Relaxed structures from a DFT study of N on C's site in SiC (F-43m)

They can include metastable forms, forms that only their symmetry keeps from distorting, and reference structures, such as a clean host or a free molecule. Many lattices were held, and may come from another functional.

A supercell with the defect (31 C, 1 N and 32 Si atoms, charge +1), relaxed in r2SCAN:
64
Lattice="0 8.7081 0 -8.7081 0 0 0 0 8.7081" pbc="T T T"
Si -4.348 0.002 0
Si -2.181 2.177 0
Si -8.707 4.36 0
Si -6.531 6.527 0
N -7.62 1.088 1.089
C -3.266 1.088 1.089
C -5.456 3.252 1.094
C -1.077 3.252 1.085
C -7.621 5.442 1.089
C -3.266 5.442 1.089
C -5.456 7.631 1.085
C -1.077 7.631 1.094
Si -2.181 0.002 2.175
Si -4.348 2.177 2.175
Si -0.013 2.192 2.19
Si -6.531 4.36 2.175
Si -2.175 4.354 2.18
Si -8.707 6.527 2.175
Si -4.354 6.533 2.18
Si -6.516 8.695 2.19
C -5.456 1.092 3.254
C -1.077 1.083 3.254
C -7.616 3.252 3.254
C -3.267 3.263 3.265
C -5.445 5.441 3.265
C -1.088 5.442 3.265
C -7.625 7.631 3.254
C -3.266 7.62 3.265
Si -8.707 0.002 4.358
Si -6.531 2.177 4.358
Si -2.175 2.182 4.352
Si -4.352 4.356 4.354
Si -0.003 4.354 4.352
Si -6.526 6.533 4.352
Si -2.177 6.531 4.354
Si -4.354 8.705 4.352
C -7.621 1.088 5.443
C -3.266 1.088 5.443
C -5.445 3.263 5.443
C -1.088 3.263 5.444
C -7.621 5.442 5.443
C -3.266 5.442 5.443
C -5.445 7.62 5.444
C -1.088 7.62 5.443
Si -6.531 0.002 6.525
Si -8.707 2.177 6.526
Si -4.354 2.182 6.531
Si -6.526 4.354 6.531
Si -2.177 4.356 6.53
Si -4.352 6.531 6.53
Si -0.003 6.533 6.531
Si -2.175 8.705 6.531
C -5.456 1.083 7.633
C -1.077 1.092 7.633
C -7.625 3.252 7.633
C -3.266 3.263 7.622
C -5.445 5.442 7.622
C -1.088 5.441 7.622
C -7.616 7.631 7.633
C -3.267 7.62 7.622
Si -6.516 2.192 8.693
Si -4.354 4.354 8.703
Si -2.175 6.533 8.703
Si -0.013 8.695 8.693

A supercell with the defect (107 C, 1 N and 108 Si atoms, charge +1), relaxed in r2SCAN:
216
Lattice="0 13.0622 0 -13.0622 0 0 0 0 13.0622" pbc="T T T"
Si -8.701 0.001 0.001
Si -4.357 0 -0.001
Si -6.528 2.178 -0.001
Si -2.184 2.176 0.001
Si -4.354 4.354 0
Si 0.001 4.362 0.001
Si -10.885 6.534 -0.001
Si -6.532 6.53 -0.001
Si -2.177 6.532 0
Si -8.708 8.708 0
Si -4.353 8.709 -0.001
Si 0 8.706 -0.001
Si -10.886 10.878 0.001
Si -6.531 10.886 0
N -11.974 1.089 1.088
C -7.619 1.088 1.089
C -3.266 1.088 1.089
C -9.81 3.252 1.093
C -5.443 3.265 1.089
C -1.075 3.252 1.084
C -11.974 5.443 1.089
C -7.624 5.438 1.089
C -3.261 5.438 1.088
C -9.797 7.62 1.089
C -5.443 7.62 1.089
C -1.088 7.619 1.089
C -11.974 9.796 1.089
C -7.624 9.801 1.088
C -3.261 9.801 1.089
C -9.811 11.987 1.084
C -5.443 11.974 1.089
C -1.075 11.987 1.093
Si -6.528 0 2.177
Si -2.184 0.001 2.176
Si -8.701 2.177 2.176
Si -4.357 2.178 2.177
Si -0.014 2.191 2.191
Si -10.886 4.362 2.176
Si -6.531 4.354 2.177
Si -2.177 4.354 2.181
Si -8.708 6.532 2.177
Si -4.353 6.53 2.177
Si 0 6.534 2.177
Si -10.885 8.706 2.177
Si -6.532 8.709 2.177
Si -2.177 8.708 2.177
Si -8.708 10.886 2.181
Si -4.355 10.885 2.177
Si 0.001 10.878 2.176
Si -10.871 13.048 2.191
C -9.811 1.093 3.252
C -5.443 1.088 3.265
C -1.075 1.084 3.252
C -11.97 3.252 3.252
C -7.622 3.264 3.264
C -3.264 3.264 3.264
C -9.798 5.44 3.264
C -5.443 5.441 3.265
C -1.087 5.44 3.264
C -11.974 7.619 3.265
C -7.621 7.619 3.265
C -3.265 7.62 3.265
C -9.799 9.799 3.264
C -5.443 9.798 3.265
C -1.087 9.799 3.264
C -11.978 11.987 3.252
C -7.622 11.975 3.264
C -3.264 11.975 3.264
Si -4.355 0 4.354
Si 0.001 0.001 4.361
Si -10.886 2.176 4.361
Si -6.531 2.177 4.354
Si -2.177 2.181 4.354
Si -8.708 4.355 4.354
Si -4.354 4.355 4.354
Si -0.004 4.354 4.354
Si -10.885 6.532 4.354
Si -6.531 6.531 4.354
Si -2.177 6.532 4.355
Si -8.708 8.708 4.355
Si -4.354 8.708 4.354
Si 0 8.708 4.354
Si -10.881 10.886 4.354
Si -6.531 10.885 4.355
Si -2.178 10.885 4.355
Si -8.708 13.059 4.354
C -11.974 1.088 5.443
C -7.624 1.089 5.438
C -3.261 1.088 5.438
C -9.798 3.264 5.44
C -5.443 3.265 5.442
C -1.087 3.264 5.441
C -11.973 5.438 5.438
C -7.621 5.442 5.442
C -3.265 5.442 5.442
C -9.798 7.619 5.442
C -5.443 7.619 5.442
C -1.088 7.62 5.442
C -11.975 9.801 5.438
C -7.62 9.797 5.442
C -3.265 9.797 5.442
C -9.799 11.975 5.441
C -5.443 11.974 5.442
C -1.087 11.975 5.441
Si -10.885 0 6.534
Si -6.532 0 6.53
Si -2.177 0 6.532
Si -8.708 2.177 6.531
Si -4.353 2.178 6.53
Si 0 2.178 6.534
Si -10.885 4.354 6.531
Si -6.531 4.354 6.531
Si -2.177 4.355 6.531
Si -8.708 6.531 6.531
Si -4.354 6.531 6.531
Si 0 6.53 6.53
Si -10.884 8.709 6.53
Si -6.531 8.708 6.531
Si -2.177 8.708 6.531
Si -8.708 10.885 6.531
Si -4.354 10.885 6.531
Si 0 10.885 6.532
C -9.797 1.088 7.62
C -5.443 1.088 7.62
C -1.088 1.088 7.62
C -11.974 3.265 7.62
C -7.621 3.265 7.62
C -3.265 3.265 7.62
C -9.798 5.441 7.62
C -5.443 5.442 7.62
C -1.088 5.441 7.62
C -11.974 7.62 7.62
C -7.62 7.62 7.62
C -3.265 7.619 7.62
C -9.798 9.798 7.62
C -5.443 9.797 7.62
C -1.088 9.798 7.62
C -11.974 11.974 7.62
C -7.621 11.975 7.62
C -3.265 11.974 7.62
Si -8.708 0 8.708
Si -4.353 0 8.709
Si 0 0 8.705
Si -10.885 2.178 8.705
Si -6.532 2.178 8.709
Si -2.177 2.177 8.708
Si -8.707 4.355 8.707
Si -4.354 4.354 8.708
Si 0 4.354 8.708
Si -10.884 6.53 8.709
Si -6.531 6.531 8.708
Si -2.177 6.531 8.708
Si -8.708 8.708 8.708
Si -4.354 8.708 8.708
Si 0 8.709 8.709
Si -10.885 10.886 8.708
Si -6.531 10.885 8.708
Si -2.177 10.885 8.708
C -11.974 1.088 9.796
C -7.624 1.088 9.801
C -3.261 1.089 9.801
C -9.799 3.264 9.799
C -5.443 3.265 9.798
C -1.087 3.264 9.799
C -11.975 5.438 9.801
C -7.62 5.442 9.797
C -3.265 5.442 9.798
C -9.798 7.62 9.798
C -5.443 7.62 9.797
C -1.088 7.619 9.798
C -11.973 9.801 9.801
C -7.621 9.797 9.798
C -3.265 9.797 9.797
C -9.798 11.975 9.799
C -5.443 11.975 9.798
C -1.087 11.975 9.799
Si -10.886 0.001 10.878
Si -6.531 0 10.885
Si -8.708 2.181 10.885
Si -4.354 2.177 10.885
Si 0.001 2.177 10.878
Si -10.881 4.354 10.885
Si -6.53 4.355 10.884
Si -2.177 4.355 10.885
Si -8.707 6.532 10.884
Si -4.354 6.531 10.885
Si 0 6.532 10.885
Si -10.885 8.708 10.885
Si -6.531 8.708 10.885
Si -2.177 8.708 10.885
Si -8.708 10.885 10.885
Si -4.354 10.885 10.885
Si -0.004 10.886 10.886
Si -2.177 13.059 10.886
C -9.81 1.084 11.988
C -5.443 1.088 11.974
C -1.075 1.093 11.988
C -11.978 3.252 11.988
C -7.622 3.264 11.976
C -3.263 3.264 11.975
C -9.799 5.441 11.976
C -5.443 5.441 11.975
C -1.087 5.44 11.975
C -11.974 7.62 11.974
C -7.621 7.62 11.975
C -3.265 7.619 11.975
C -9.798 9.799 11.975
C -5.443 9.798 11.975
C -1.087 9.799 11.976
C -11.97 11.987 11.988
C -7.622 11.975 11.975
C -3.264 11.975 11.976
Si -10.87 2.192 13.048
Si -0.014 13.048 13.048
Si -8.708 4.354 13.058
Si -2.177 10.886 13.058

A supercell with the defect (31 C, 1 N and 32 Si atoms, charge +1), relaxed in HSE06 with r2SCAN's correction to the forces for the k-mesh:
64
Lattice="0 8.6873 0 -8.6873 0 0 0 0 8.6873" pbc="T T T"
Si -4.338 0.001 -0.001
Si -2.176 2.172 0
Si -8.686 4.349 0
Si -6.515 6.511 0
N -7.601 1.086 1.088
C -3.259 1.085 1.087
C -5.443 3.244 1.091
C -1.074 3.244 1.082
C -7.602 5.429 1.087
C -3.259 5.429 1.087
C -5.443 7.613 1.082
C -1.074 7.613 1.091
Si -2.176 0.001 2.17
Si -4.338 2.172 2.17
Si -0.012 2.186 2.184
Si -6.515 4.35 2.17
Si -2.17 4.343 2.174
Si -8.686 6.512 2.17
Si -4.344 6.518 2.174
Si -6.502 8.676 2.184
C -5.443 1.089 3.246
C -1.074 1.081 3.246
C -7.598 3.244 3.246
C -7.607 7.613 3.246
C -3.259 3.255 3.257
C -5.432 5.428 3.257
C -1.085 5.429 3.257
C -3.259 7.602 3.257
Si -8.686 0.001 4.348
Si -6.515 2.172 4.348
Si -2.17 2.176 4.342
Si -4.342 4.345 4.343
Si -0.003 4.343 4.342
Si -6.511 6.518 4.341
Si -2.172 6.516 4.343
Si -4.344 8.685 4.342
C -7.602 1.085 5.43
C -3.259 1.085 5.431
C -5.432 3.255 5.43
C -1.085 3.255 5.431
C -7.602 5.429 5.431
C -3.259 5.429 5.43
C -5.432 7.602 5.431
C -1.085 7.602 5.43
Si -6.515 0.001 6.51
Si -8.686 2.172 6.51
Si -4.344 2.176 6.516
Si -6.511 4.343 6.516
Si -2.172 4.345 6.514
Si -4.342 6.516 6.514
Si -0.003 6.518 6.516
Si -2.17 8.685 6.516
C -5.443 1.081 7.615
C -1.074 1.089 7.615
C -7.607 3.244 7.615
C -3.259 3.255 7.604
C -5.432 5.429 7.604
C -1.085 5.428 7.604
C -7.598 7.613 7.615
C -3.259 7.602 7.604
Si -6.502 2.185 8.674
Si -4.344 4.343 8.683
Si -2.17 6.518 8.683
Si -0.011 8.676 8.674

A supercell with the defect (31 C, 1 N and 32 Si atoms, charge +1), relaxed in PBEsol with r2SCAN's correction to the forces for the k-mesh:
64
Lattice="0 8.7165 0 -8.7165 0 0 0 0 8.7165" pbc="T T T"
Si -4.352 0.002 0
Si -2.183 2.18 0
Si -8.715 4.364 0
Si -6.537 6.533 0
N -7.628 1.089 1.09
C -3.27 1.089 1.091
C -5.461 3.256 1.095
C -1.078 3.256 1.086
C -7.628 5.447 1.091
C -3.27 5.447 1.091
C -5.461 7.638 1.086
C -1.078 7.638 1.095
Si -2.183 0.001 2.178
Si -4.352 2.18 2.178
Si -0.012 2.193 2.191
Si -6.537 4.364 2.178
Si -2.177 4.358 2.182
Si -8.715 6.533 2.178
Si -4.359 6.54 2.182
Si -6.523 8.704 2.191
C -5.461 1.093 3.257
C -1.078 1.084 3.258
C -7.623 3.256 3.257
C -3.27 3.266 3.268
C -5.45 5.447 3.268
C -1.089 5.447 3.268
C -7.633 7.638 3.258
C -3.27 7.627 3.268
Si -8.715 0.001 4.363
Si -6.537 2.18 4.362
Si -2.177 2.184 4.356
Si -4.357 4.36 4.358
Si -0.003 4.358 4.356
Si -6.533 6.54 4.356
Si -2.179 6.538 4.358
Si -4.359 8.714 4.356
C -7.628 1.089 5.449
C -3.27 1.089 5.449
C -5.45 3.266 5.448
C -1.089 3.266 5.449
C -7.628 5.447 5.449
C -3.27 5.447 5.449
C -5.45 7.627 5.449
C -1.089 7.627 5.449
Si -6.537 0.001 6.531
Si -8.715 2.18 6.531
Si -4.358 2.184 6.538
Si -6.533 4.358 6.538
Si -2.179 4.36 6.536
Si -4.357 6.538 6.536
Si -0.003 6.54 6.538
Si -2.177 8.714 6.538
C -5.461 1.084 7.64
C -1.078 1.093 7.64
C -7.633 3.256 7.64
C -3.269 3.266 7.629
C -5.45 5.447 7.629
C -1.089 5.447 7.629
C -7.623 7.638 7.64
C -3.27 7.627 7.629
Si -6.523 2.193 8.702
Si -4.358 4.358 8.712
Si -2.177 6.54 8.712
Si -0.012 8.704 8.703
